Crystal record: Hf3TaAl2C2 (P3m1)

The starting structure is a calculated one, made by putting other elements into a structure from the Materials Project or the Crystallography Open Database and relaxing it with the learned potential PET-OMat.

How was it computed?
r2SCAN: meta-GGA DFT, gave the structure
HSE06: hybrid DFT, relaxed for itself

Computing times, on virtual CPUs of a shared AMD EPYC server
Method | k-points | One run
r2SCAN | 14×14×3 | 1.7 min on 1 CPU
r2SCAN+SOC | 14×14×3 | 1.7 min on 2 CPUs
HSE06 | 11×11×3 | 42 s on 8 CPUs
One run is the wall time to compute the 8-atom cell from scratch, at fixed geometry with those k-points, plus any analysis of its bands, orbitals and charges, which differs between methods.

The formation energy's elemental references include diamond-cubic C. The resistivity is only the part that phonons cause in a perfect, ordered crystal, by the Boltzmann equation with harmonic phonons and no thermal expansion. In tests, half of 74 compounds measured 1.1 to 2 times r2SCAN's value, or 1.2 to 2.1 times PBEsol's, in part from their defects. A quarter measured more, carbides often several times as much, and a few about a third less than was computed. Spin-orbit coupling is left out, and can matter with Hf or Ta: in tests with Ta, W, Re, Ir and Pt, leaving it out put the resistivity 4 to 36% low. The mean over directions is the inverse of the mean conductivity, and is near a polycrystal's value. HSE06 tends to make a metal's bands too wide and its moments too large, so a GGA is often nearer to measurement.

Where are the atoms?
The crystal is trigonal (P3m1). Its primitive cell in fractional coordinates:
a, b, c = 3.205, 3.205, 14.266 Å; α, β, γ = 90°, 90°, 120°
C 0.6667 0.3333 0.4188
C 0.6667 0.3333 0.9107
Al 0 0 0.6721
Al 0.3333 0.6667 0.1656
Hf 0 0 0.0012
Hf 0 0 0.3302
Hf 0.3333 0.6667 0.5088
Ta 0.3333 0.6667 0.8263

What does the calculation predict?
Property | r2SCAN | HSE06
Formation energy (eV/atom) | −0.754 | −0.763
Volume per atom (Å³) | 15.86 | 15.89
Resistivity from phonons at 300 K (mean over directions), in μΩ cm | 24.8 | n/a

It has no band gap in r2SCAN, and the states at the Fermi level are mainly Hf d and Ta d. It has none in HSE06 either.

What is known of its stability?
At 0 K, r2SCAN finds no imaginary vibration in a supercell of 400 atoms.